Computed properties of InGaAl2BSb5 (Cm)

InGaAl2BSb5 was modelled from InGaAl3Sb5 (Cm; itself made from GaAl4Sb5 by substitution) by replacing 33.3% of the Al by B in an ordered pattern.

We optimised the atoms and lattice with plane-wave r2SCAN in VASP, keeping the symmetry. For comparison we relaxed it with PBEsol (VASP) and the machine-learned potential PET-MAD-S 1.6.

Computing times, on virtual CPUs of a shared Intel Xeon server
Method | k-points | One run
r2SCAN (VASP) | 7×5×7 | not given
r2SCAN (GPAW) | 7×5×7 | 23 min on 8 CPUs
PBEsol (VASP) | 7×5×7 | not given
PET-MAD-S 1.6 | n/a | under 1 s on 1 CPU
One run is the wall time to compute the 10-atom cell from scratch, at fixed geometry with those k-points, plus any analysis of its bands, orbitals and charges, which differs between methods.

Spin-orbit coupling is left out of the properties listed below, though the crystal holds Sb.

Band gap (eV): r2SCAN gives 0.28, PBEsol gives 0.03
Formation energy (eV/atom): r2SCAN gives −0.040, PBEsol gives 0.076, PET-MAD-S 1.6 gives −0.048
Volume per atom (Å³): r2SCAN gives 27.90, PBEsol gives 27.51, PET-MAD-S 1.6 gives 27.70
Bulk modulus (GPa): PET-MAD-S 1.6 gives 55

The r2SCAN gap is so narrow that the bands may be crossed or inverted.

At 0 K, PET-MAD-S 1.6 finds no imaginary vibration in a supercell of 80 atoms. Its r2SCAN energy of mixing from InGaAl3Sb5 and InGaB3Sb5 in the Cm structure is +37 meV/atom.

The crystal is monoclinic (Cm). Its primitive cell in extended XYZ format, in Å:
10
Lattice="0.8073 -4.1887 0 -1.6106 -0.3104 -5.8389 10.5871 4.2126 -0.03" pbc="T T T"
B 8.147 1.57 -2.263
Al 5.907 -1.034 -4.727
Al 4.208 0.811 -1.26
Ga 9.595 -0.323 -5.782
In 1.503 -1.882 -3.488
Sb 10.246 1.975 -1.414
Sb 8.254 -0.581 -3.487
Sb 6.735 1.298 -0.449
Sb 4.167 -1.369 -2.749
Sb 0.746 0.144 -5.216